Relaxed structures: Cd2Zn3S3Se2

Biaxial strain was applied to Cd2Zn3S3Se2 in the (010) plane. Positive strain is tensile. Indices refer to the conventional cell of the ordered crystal (Imm2). On the tetragonal axes of the simpler crystal in which S and Se aren't told apart, (010) is of the type {100}. The atoms and the rest of the lattice relaxed, so that the only stress is the imposed one.

Cd2Zn3S3Se2 (Imm2), relaxed in r2SCAN (our DFT code):
{"group": "Imm2", "cell": {"a": 3.997, "b": 4.016, "c": 28.706}, "sites": [["Cd", "2a", 0, 0, 0.0002], ["Cd", "2a", 0, 0, 0.1956], ["S", "2b", 0, 0.5, 0.1418], ["S", "2b", 0, 0.5, 0.5543], ["S", "2b", 0, 0.5, 0.9463], ["Se", "2b", 0, 0.5, 0.3532], ["Se", "2b", 0, 0.5, 0.7549], ["Zn", "2a", 0, 0, 0.4023], ["Zn", "2a", 0, 0, 0.5979], ["Zn", "2a", 0, 0, 0.8037]]}

Cd2Zn3S3Se2 (Imm2), relaxed in optB88-vdW (VASP):
{"group": "Imm2", "cell": {"a": 4.03, "b": 4.048, "c": 28.93}, "sites": [["Cd", "2a", 0, 0, 0.0003], ["Cd", "2a", 0, 0, 0.1954], ["S", "2b", 0, 0.5, 0.1416], ["S", "2b", 0, 0.5, 0.5543], ["S", "2b", 0, 0.5, 0.9466], ["Se", "2b", 0, 0.5, 0.3533], ["Se", "2b", 0, 0.5, 0.7546], ["Zn", "2a", 0, 0, 0.4026], ["Zn", "2a", 0, 0, 0.5978], ["Zn", "2a", 0, 0, 0.8036]]}

Cd2Zn3S3Se2 (Imm2), relaxed in r2SCAN+D3(BJ)-ATM (our DFT code):
{"group": "Imm2", "cell": {"a": 3.98, "b": 4.0, "c": 28.605}, "sites": [["Cd", "2b", 0, 0.5, 0.0001], ["Cd", "2b", 0, 0.5, 0.1956], ["S", "2a", 0, 0, 0.1417], ["S", "2a", 0, 0, 0.5543], ["S", "2a", 0, 0, 0.9462], ["Se", "2a", 0, 0, 0.3532], ["Se", "2a", 0, 0, 0.7549], ["Zn", "2b", 0, 0.5, 0.4023], ["Zn", "2b", 0, 0.5, 0.5978], ["Zn", "2b", 0, 0.5, 0.8037]]}

Cd2Zn3S3Se2 (Imm2), relaxed in LDA (CP2K):
{"group": "Imm2", "cell": {"a": 3.94, "b": 3.959, "c": 28.311}, "sites": [["Cd", "2b", 0, 0.5, 0.0002], ["Cd", "2b", 0, 0.5, 0.1957], ["S", "2a", 0, 0, 0.1416], ["S", "2a", 0, 0, 0.5546], ["S", "2a", 0, 0, 0.946], ["Se", "2a", 0, 0, 0.3531], ["Se", "2a", 0, 0, 0.7549], ["Zn", "2b", 0, 0.5, 0.4023], ["Zn", "2b", 0, 0.5, 0.598], ["Zn", "2b", 0, 0.5, 0.8037]]}

Cd2Zn3S3Se2 (Imm2), +1% biaxial strain in the (010) plane, relaxed in r2SCAN (our DFT code):
{"group": "Imm2", "cell": {"a": 3.983, "b": 4.037, "c": 28.993}, "sites": [["Cd", "2b", 0, 0.5, 0.8039], ["Cd", "2b", 0, 0.5, 0.9995], ["S", "2a", 0, 0, 0.3585], ["S", "2a", 0, 0, 0.554], ["S", "2a", 0, 0, 0.9461], ["Se", "2a", 0, 0, 0.1472], ["Se", "2a", 0, 0, 0.7455], ["Zn", "2b", 0, 0.5, 0.196], ["Zn", "2b", 0, 0.5, 0.4019], ["Zn", "2b", 0, 0.5, 0.5975]]}

Cd2Zn3S3Se2 (Imm2), +1% biaxial strain in the (010) plane, relaxed in PBEsol (our DFT code):
{"group": "Imm2", "cell": {"a": 3.956, "b": 4.01, "c": 28.751}, "sites": [["Cd", "2a", 0, 0, 0.8041], ["Cd", "2a", 0, 0, 0.9994], ["S", "2b", 0, 0.5, 0.3585], ["S", "2b", 0, 0.5, 0.5538], ["S", "2b", 0, 0.5, 0.9462], ["Se", "2b", 0, 0.5, 0.1472], ["Se", "2b", 0, 0.5, 0.7457], ["Zn", "2a", 0, 0, 0.1961], ["Zn", "2a", 0, 0, 0.4019], ["Zn", "2a", 0, 0, 0.5972]]}

Cd2Zn3S3Se2 (Imm2), +1% biaxial strain in the (010) plane, relaxed in r2SCAN+D3(BJ)-ATM (our DFT code):
{"group": "Imm2", "cell": {"a": 3.966, "b": 4.02, "c": 28.891}, "sites": [["Cd", "2b", 0, 0.5, 0.8039], ["Cd", "2b", 0, 0.5, 0.9995], ["S", "2a", 0, 0, 0.3585], ["S", "2a", 0, 0, 0.5541], ["S", "2a", 0, 0, 0.9461], ["Se", "2a", 0, 0, 0.1472], ["Se", "2a", 0, 0, 0.7454], ["Zn", "2b", 0, 0.5, 0.196], ["Zn", "2b", 0, 0.5, 0.4019], ["Zn", "2b", 0, 0.5, 0.5975]]}

Cd2Zn3S3Se2 (Imm2), +1% biaxial strain in the (010) plane, relaxed in LDA (CP2K):
{"group": "Imm2", "cell": {"a": 3.925, "b": 3.979, "c": 28.594}, "sites": [["Cd", "2b", 0, 0.5, 0.8038], ["Cd", "2b", 0, 0.5, 0.9994], ["S", "2a", 0, 0, 0.3587], ["S", "2a", 0, 0, 0.5544], ["S", "2a", 0, 0, 0.9458], ["Se", "2a", 0, 0, 0.1473], ["Se", "2a", 0, 0, 0.7455], ["Zn", "2b", 0, 0.5, 0.196], ["Zn", "2b", 0, 0.5, 0.4017], ["Zn", "2b", 0, 0.5, 0.5975]]}

Cd2Zn3S3Se2 (Imm2), +2% biaxial strain in the (010) plane, relaxed in r2SCAN (our DFT code):
{"group": "Imm2", "cell": {"a": 3.952, "b": 4.077, "c": 29.28}, "sites": [["Cd", "2a", 0, 0, 0.8035], ["Cd", "2a", 0, 0, 0.9991], ["S", "2b", 0, 0.5, 0.3587], ["S", "2b", 0, 0.5, 0.5543], ["S", "2b", 0, 0.5, 0.9464], ["Se", "2b", 0, 0.5, 0.1475], ["Se", "2b", 0, 0.5, 0.7458], ["Zn", "2a", 0, 0, 0.1958], ["Zn", "2a", 0, 0, 0.4016], ["Zn", "2a", 0, 0, 0.5973]]}

Cd2Zn3S3Se2 (Imm2), +2% biaxial strain in the (010) plane, relaxed in PBEsol (our DFT code):
{"group": "Imm2", "cell": {"a": 3.924, "b": 4.05, "c": 29.036}, "sites": [["Cd", "2b", 0, 0.5, 0.8037], ["Cd", "2b", 0, 0.5, 0.999], ["S", "2a", 0, 0, 0.3587], ["S", "2a", 0, 0, 0.554], ["S", "2a", 0, 0, 0.9465], ["Se", "2a", 0, 0, 0.1475], ["Se", "2a", 0, 0, 0.746], ["Zn", "2b", 0, 0.5, 0.1959], ["Zn", "2b", 0, 0.5, 0.4016], ["Zn", "2b", 0, 0.5, 0.597]]}

Cd2Zn3S3Se2 (Imm2), +2% biaxial strain in the (010) plane, relaxed in r2SCAN+D3(BJ)-ATM (our DFT code):
{"group": "Imm2", "cell": {"a": 3.934, "b": 4.06, "c": 29.177}, "sites": [["Cd", "2a", 0, 0, 0.8035], ["Cd", "2a", 0, 0, 0.9991], ["S", "2b", 0, 0.5, 0.3587], ["S", "2b", 0, 0.5, 0.5543], ["S", "2b", 0, 0.5, 0.9464], ["Se", "2b", 0, 0.5, 0.1475], ["Se", "2b", 0, 0.5, 0.7458], ["Zn", "2a", 0, 0, 0.1957], ["Zn", "2a", 0, 0, 0.4016], ["Zn", "2a", 0, 0, 0.5973]]}

Cd2Zn3S3Se2 (Imm2), +2% biaxial strain in the (010) plane, relaxed in LDA (CP2K):
{"group": "Imm2", "cell": {"a": 3.893, "b": 4.019, "c": 28.878}, "sites": [["Cd", "2b", 0, 0.5, 0.8034], ["Cd", "2b", 0, 0.5, 0.9991], ["S", "2a", 0, 0, 0.3589], ["S", "2a", 0, 0, 0.5546], ["S", "2a", 0, 0, 0.9461], ["Se", "2a", 0, 0, 0.1476], ["Se", "2a", 0, 0, 0.7458], ["Zn", "2b", 0, 0.5, 0.1957], ["Zn", "2b", 0, 0.5, 0.4015], ["Zn", "2b", 0, 0.5, 0.5972]]}

Cd2Zn3S3Se2 (Imm2), +3% biaxial strain in the (010) plane, relaxed in r2SCAN (our DFT code):
{"group": "Imm2", "cell": {"a": 3.924, "b": 4.117, "c": 29.567}, "sites": [["Cd", "2b", 0, 0.5, 0.8032], ["Cd", "2b", 0, 0.5, 0.9988], ["S", "2a", 0, 0, 0.3588], ["S", "2a", 0, 0, 0.5545], ["S", "2a", 0, 0, 0.9467], ["Se", "2a", 0, 0, 0.1478], ["Se", "2a", 0, 0, 0.746], ["Zn", "2b", 0, 0.5, 0.1956], ["Zn", "2b", 0, 0.5, 0.4014], ["Zn", "2b", 0, 0.5, 0.5971]]}

Cd2Zn3S3Se2 (Imm2), +3% biaxial strain in the (010) plane, relaxed in PBEsol (our DFT code):
{"group": "Imm2", "cell": {"a": 3.895, "b": 4.09, "c": 29.321}, "sites": [["Cd", "2a", 0, 0, 0.8033], ["Cd", "2a", 0, 0, 0.9987], ["S", "2b", 0, 0.5, 0.3589], ["S", "2b", 0, 0.5, 0.5543], ["S", "2b", 0, 0.5, 0.9468], ["Se", "2b", 0, 0.5, 0.1478], ["Se", "2b", 0, 0.5, 0.7463], ["Zn", "2a", 0, 0, 0.1956], ["Zn", "2a", 0, 0, 0.4014], ["Zn", "2a", 0, 0, 0.5968]]}

Cd2Zn3S3Se2 (Imm2), +3% biaxial strain in the (010) plane, relaxed in optB88-vdW (VASP):
{"group": "Imm2", "cell": {"a": 3.954, "b": 4.15, "c": 29.798}, "sites": [["Cd", "2b", 0, 0.5, 0.8034], ["Cd", "2b", 0, 0.5, 0.9987], ["S", "2a", 0, 0, 0.359], ["S", "2a", 0, 0, 0.5542], ["S", "2a", 0, 0, 0.9468], ["Se", "2a", 0, 0, 0.1477], ["Se", "2a", 0, 0, 0.7463], ["Zn", "2b", 0, 0.5, 0.1957], ["Zn", "2b", 0, 0.5, 0.4015], ["Zn", "2b", 0, 0.5, 0.5968]]}

Cd2Zn3S3Se2 (Imm2), +3% biaxial strain in the (010) plane, relaxed in r2SCAN+D3(BJ)-ATM (our DFT code):
{"group": "Imm2", "cell": {"a": 3.905, "b": 4.1, "c": 29.463}, "sites": [["Cd", "2b", 0, 0.5, 0.8031], ["Cd", "2b", 0, 0.5, 0.9988], ["S", "2a", 0, 0, 0.3589], ["S", "2a", 0, 0, 0.5546], ["S", "2a", 0, 0, 0.9467], ["Se", "2a", 0, 0, 0.1478], ["Se", "2a", 0, 0, 0.7461], ["Zn", "2b", 0, 0.5, 0.1955], ["Zn", "2b", 0, 0.5, 0.4014], ["Zn", "2b", 0, 0.5, 0.5971]]}

Cd2Zn3S3Se2 (Imm2), +3% biaxial strain in the (010) plane, relaxed in LDA (CP2K):
{"group": "Imm2", "cell": {"a": 3.864, "b": 4.058, "c": 29.161}, "sites": [["Cd", "2b", 0, 0.5, 0.803], ["Cd", "2b", 0, 0.5, 0.9988], ["S", "2a", 0, 0, 0.3591], ["S", "2a", 0, 0, 0.5549], ["S", "2a", 0, 0, 0.9464], ["Se", "2a", 0, 0, 0.1479], ["Se", "2a", 0, 0, 0.7461], ["Zn", "2b", 0, 0.5, 0.1955], ["Zn", "2b", 0, 0.5, 0.4013], ["Zn", "2b", 0, 0.5, 0.597]]}

Cd2Zn3S3Se2 (Imm2), +3% biaxial strain in the (010) plane, other dimensions held, relaxed in r2SCAN (our DFT code):
{"group": "Imm2", "cell": {"a": 4.016, "b": 4.117, "c": 29.567}, "sites": [["Cd", "2a", 0, 0, 0.8037], ["Cd", "2a", 0, 0, 0.9993], ["S", "2b", 0, 0.5, 0.3584], ["S", "2b", 0, 0.5, 0.554], ["S", "2b", 0, 0.5, 0.9463], ["Se", "2b", 0, 0.5, 0.1474], ["Se", "2b", 0, 0.5, 0.7457], ["Zn", "2a", 0, 0, 0.196], ["Zn", "2a", 0, 0, 0.4018], ["Zn", "2a", 0, 0, 0.5975]]}

Cd2Zn3S3Se2 (Imm2), +3% biaxial strain in the (010) plane, other dimensions held, relaxed in PBEsol (our DFT code):
{"group": "Imm2", "cell": {"a": 3.989, "b": 4.09, "c": 29.321}, "sites": [["Cd", "2a", 0, 0, 0.8039], ["Cd", "2a", 0, 0, 0.9992], ["S", "2b", 0, 0.5, 0.3584], ["S", "2b", 0, 0.5, 0.5538], ["S", "2b", 0, 0.5, 0.9464], ["Se", "2b", 0, 0.5, 0.1473], ["Se", "2b", 0, 0.5, 0.746], ["Zn", "2a", 0, 0, 0.1961], ["Zn", "2a", 0, 0, 0.4018], ["Zn", "2a", 0, 0, 0.5972]]}

Cd2Zn3S3Se2 (Imm2), +3% biaxial strain in the (010) plane, other dimensions held, relaxed in r2SCAN+D3(BJ)-ATM (our DFT code):
{"group": "Imm2", "cell": {"a": 4.0, "b": 4.1, "c": 29.463}, "sites": [["Cd", "2b", 0, 0.5, 0.8037], ["Cd", "2b", 0, 0.5, 0.9993], ["S", "2a", 0, 0, 0.3585], ["S", "2a", 0, 0, 0.5541], ["S", "2a", 0, 0, 0.9463], ["Se", "2a", 0, 0, 0.1474], ["Se", "2a", 0, 0, 0.7457], ["Zn", "2b", 0, 0.5, 0.1959], ["Zn", "2b", 0, 0.5, 0.4018], ["Zn", "2b", 0, 0.5, 0.5974]]}

Cd2Zn3S3Se2 (Imm2), +3% biaxial strain in the (010) plane, other dimensions held, relaxed in LDA (CP2K):
{"group": "Imm2", "cell": {"a": 3.959, "b": 4.058, "c": 29.161}, "sites": [["Cd", "2a", 0, 0, 0.8036], ["Cd", "2a", 0, 0, 0.9992], ["S", "2b", 0, 0.5, 0.3587], ["S", "2b", 0, 0.5, 0.5544], ["S", "2b", 0, 0.5, 0.946], ["Se", "2b", 0, 0.5, 0.1474], ["Se", "2b", 0, 0.5, 0.7457], ["Zn", "2a", 0, 0, 0.1959], ["Zn", "2a", 0, 0, 0.4016], ["Zn", "2a", 0, 0, 0.5974]]}
